Relaxed structures: TaWN2

The amount of Se in TaWN2 was varied, by putting it in place of one N atom (next to 4 W) in cells of 32 and 8 atoms. In each cell the atoms and the lattice relaxed.

TaWN2 (P3m1), relaxed in r2SCAN+SOC:
{"group": "P3m1", "cell": {"a": 3.036, "c": 12.386}, "sites": [["N", "1b", "1/3", "2/3", 0.0143], ["N", "1b", "1/3", "2/3", 0.5163], ["N", "1c", "2/3", "1/3", 0.2655], ["N", "1c", "2/3", "1/3", 0.7616], ["Ta", "1b", "1/3", "2/3", 0.1732], ["Ta", "1c", "2/3", "1/3", 0.4244], ["W", "1b", "1/3", "2/3", 0.6736], ["W", "1c", "2/3", "1/3", 0.9211]]}

TaWN2 (P3m1), relaxed in HSE06:
{"group": "P3m1", "cell": {"a": 3.036, "c": 12.286}, "sites": [["N", "1b", "1/3", "2/3", 0.0137], ["N", "1b", "1/3", "2/3", 0.5167], ["N", "1c", "2/3", "1/3", 0.2656], ["N", "1c", "2/3", "1/3", 0.7609], ["Ta", "1b", "1/3", "2/3", 0.173], ["Ta", "1c", "2/3", "1/3", 0.425], ["W", "1b", "1/3", "2/3", 0.6745], ["W", "1c", "2/3", "1/3", 0.9205]]}

TaWN2 (P3m1), relaxed in HISS:
{"group": "P3m1", "cell": {"a": 3.026, "c": 12.258}, "sites": [["N", "1b", "1/3", "2/3", 0.0144], ["N", "1b", "1/3", "2/3", 0.517], ["N", "1c", "2/3", "1/3", 0.2659], ["N", "1c", "2/3", "1/3", 0.7605], ["Ta", "1b", "1/3", "2/3", 0.1731], ["Ta", "1c", "2/3", "1/3", 0.4248], ["W", "1b", "1/3", "2/3", 0.6743], ["W", "1c", "2/3", "1/3", 0.92]]}

Se substituting for N (next to 4 W) in TaWN2 (P3m1), 6.25% Se, relaxed in r2SCAN (doubtful: the cells may differ in a second way, such as a distortion that only some of them made, so their differences needn't come from the stated change):
{"group": "P3m1", "cell": {"a": 6.565, "c": 11.088}, "sites": [["N", "1a", 0, 0, 0.2231], ["N", "1b", "1/3", "2/3", 0.4737], ["N", "1b", "1/3", "2/3", 0.946], ["N", "3d", 0.0457, 0.5228, 0.756], ["N", "3d", 0.0515, 0.5258, 0.2531], ["N", "3d", 0.2878, 0.1439, 0.5138], ["N", "3d", 0.3503, 0.1752, 0.0078], ["Se", "1a", 0, 0, 0.791], ["Ta", "1a", 0, 0, 0.4076], ["Ta", "1b", "1/3", "2/3", 0.1346], ["Ta", "3d", 0.3717, 0.1858, 0.1984], ["Ta", "3d", 0.5148, 0.0296, 0.4362], ["W", "1a", 0, 0, 0.029], ["W", "1b", "1/3", "2/3", 0.656], ["W", "3d", 0.4058, 0.2029, 0.6797], ["W", "3d", 0.5115, 0.023, 0.9347]]}

Se substituting for N (next to 4 W) in TaWN2 (P3m1), 6.25% Se, relaxed in PBEsol (doubtful: the cells may differ in a second way, such as a distortion that only some of them made, so their differences needn't come from the stated change):
{"group": "P3m1", "cell": {"a": 6.531, "c": 11.033}, "sites": [["N", "1a", 0, 0, 0.2204], ["N", "1b", "1/3", "2/3", 0.4711], ["N", "1b", "1/3", "2/3", 0.9453], ["N", "3d", 0.0458, 0.5229, 0.756], ["N", "3d", 0.0532, 0.5266, 0.2556], ["N", "3d", 0.2865, 0.1433, 0.5134], ["N", "3d", 0.3493, 0.1747, 0.0076], ["Se", "1a", 0, 0, 0.7919], ["Ta", "1a", 0, 0, 0.405], ["Ta", "1b", "1/3", "2/3", 0.1366], ["Ta", "3d", 0.3728, 0.1864, 0.1972], ["Ta", "3d", 0.5137, 0.0274, 0.438], ["W", "1a", 0, 0, 0.0275], ["W", "1b", "1/3", "2/3", 0.6542], ["W", "3d", 0.4026, 0.2013, 0.6803], ["W", "3d", 0.5104, 0.0209, 0.9348]]}

Se substituting for N (next to 4 W) in TaWN2 (P3m1), 6.25% Se, relaxed in r2SCAN+SOC (doubtful: the cells may differ in a second way, such as a distortion that only some of them made, so their differences needn't come from the stated change):
{"group": "P3m1", "cell": {"a": 6.565, "c": 11.083}, "sites": [["N", "1a", 0, 0, 0.2231], ["N", "1b", "1/3", "2/3", 0.4736], ["N", "1b", "1/3", "2/3", 0.9463], ["N", "3d", 0.0455, 0.5227, 0.756], ["N", "3d", 0.0514, 0.5257, 0.253], ["N", "3d", 0.2875, 0.1438, 0.5138], ["N", "3d", 0.3499, 0.1749, 0.0078], ["Se", "1a", 0, 0, 0.7908], ["Ta", "1a", 0, 0, 0.4074], ["Ta", "1b", "1/3", "2/3", 0.1347], ["Ta", "3d", 0.3717, 0.1859, 0.1985], ["Ta", "3d", 0.5149, 0.0298, 0.4363], ["W", "1a", 0, 0, 0.0293], ["W", "1b", "1/3", "2/3", 0.6557], ["W", "3d", 0.4058, 0.2029, 0.6796], ["W", "3d", 0.5117, 0.0234, 0.9346]]}

Se substituting for N (next to 4 W) in TaWN2 (P3m1), 6.25% Se, relaxed in HSE06 (doubtful: the cells may differ in a second way, such as a distortion that only some of them made, so their differences needn't come from the stated change):
{"group": "P3m1", "cell": {"a": 6.534, "c": 11.081}, "sites": [["N", "1a", 0, 0, 0.224], ["N", "1b", "1/3", "2/3", 0.4745], ["N", "1b", "1/3", "2/3", 0.945], ["N", "3d", 0.0458, 0.5229, 0.7561], ["N", "3d", 0.0519, 0.5259, 0.2525], ["N", "3d", 0.287, 0.1435, 0.5146], ["N", "3d", 0.3518, 0.1759, 0.0077], ["Se", "1a", 0, 0, 0.7923], ["Ta", "1a", 0, 0, 0.4085], ["Ta", "1b", "1/3", "2/3", 0.1324], ["Ta", "3d", 0.3705, 0.1852, 0.1986], ["Ta", "3d", 0.5151, 0.0302, 0.4359], ["W", "1a", 0, 0, 0.0295], ["W", "1b", "1/3", "2/3", 0.656], ["W", "3d", 0.4054, 0.2027, 0.6798], ["W", "3d", 0.5117, 0.0233, 0.9341]]}

Se substituting for N (next to 4 W) in TaWN2 (P3m1), 6.25% Se, relaxed in HISS (doubtful: the cells may differ in a second way, such as a distortion that only some of them made, so their differences needn't come from the stated change):
{"group": "P3m1", "cell": {"a": 6.518, "c": 11.072}, "sites": [["N", "1a", 0, 0, 0.2272], ["N", "1b", "1/3", "2/3", 0.4755], ["N", "1b", "1/3", "2/3", 0.9446], ["N", "3d", 0.046, 0.523, 0.7553], ["N", "3d", 0.0499, 0.525, 0.2492], ["N", "3d", 0.2878, 0.1439, 0.5153], ["N", "3d", 0.354, 0.177, 0.0087], ["Se", "1a", 0, 0, 0.7928], ["Ta", "1a", 0, 0, 0.4112], ["Ta", "1b", "1/3", "2/3", 0.1295], ["Ta", "3d", 0.3681, 0.1841, 0.2007], ["Ta", "3d", 0.5162, 0.0324, 0.435], ["W", "1a", 0, 0, 0.0317], ["W", "1b", "1/3", "2/3", 0.6566], ["W", "3d", 0.407, 0.2035, 0.6797], ["W", "3d", 0.5127, 0.0253, 0.933]]}

Se substituting for N (next to 4 W) in TaWN2 (P3m1), 25% Se, relaxed in r2SCAN:
8
Lattice="3.0904 0 0 -1.5452 2.6763 0 0 0 13.4448" pbc="T T T"
N 0 1.784 0.51
Ta 0 1.784 2.465
N 1.545 0.892 3.601
Ta 1.545 0.892 5.573
N 0 1.784 6.557
W 0 1.784 8.562
Se 1.545 0.892 10.302
W 1.545 0.892 12.848

Se substituting for N (next to 4 W) in TaWN2 (P3m1), 25% Se, relaxed in PBEsol:
8
Lattice="3.0668 0 0 -1.5334 2.656 0 0 0 13.4188" pbc="T T T"
N 0 1.771 0.491
Ta 0 1.771 2.449
N 1.533 0.885 3.577
Ta 1.533 0.885 5.549
N 0 1.771 6.567
W 0 1.771 8.552
Se 1.533 0.885 10.304
W 1.533 0.885 12.831

Se substituting for N (next to 4 W) in TaWN2 (P3m1), 25% Se, relaxed in r2SCAN+SOC:
8
Lattice="3.0906 0 0 -1.5453 2.6765 0 0 0 13.4433" pbc="T T T"
N 0 1.784 0.51
Ta 0 1.784 2.465
N 1.545 0.892 3.6
Ta 1.545 0.892 5.573
N 0 1.784 6.554
W 0 1.784 8.559
Se 1.545 0.892 10.301
W 1.545 0.892 12.85

Se substituting for N (next to 4 W) in TaWN2 (P3m1), 25% Se, relaxed in HSE06:
8
Lattice="3.0778 0 0 -1.5389 2.6654 0 0 0 13.402" pbc="T T T"
N 0 1.777 0.507
Ta 0 1.777 2.455
N 1.539 0.888 3.595
Ta 1.539 0.888 5.56
N 0 1.777 6.538
W 0 1.777 8.535
Se 1.539 0.888 10.266
W 1.539 0.888 12.801

Se substituting for N (next to 4 W) in TaWN2 (P3m1), 25% Se, relaxed in HISS:
8
Lattice="3.0697 0 0 -1.5348 2.6584 0 0 0 13.3571" pbc="T T T"
N 0 1.772 0.511
Ta 0 1.772 2.45
N 1.535 0.886 3.595
Ta 1.535 0.886 5.549
N 0 1.772 6.506
W 0 1.772 8.503
Se 1.535 0.886 10.222
W 1.535 0.886 12.752
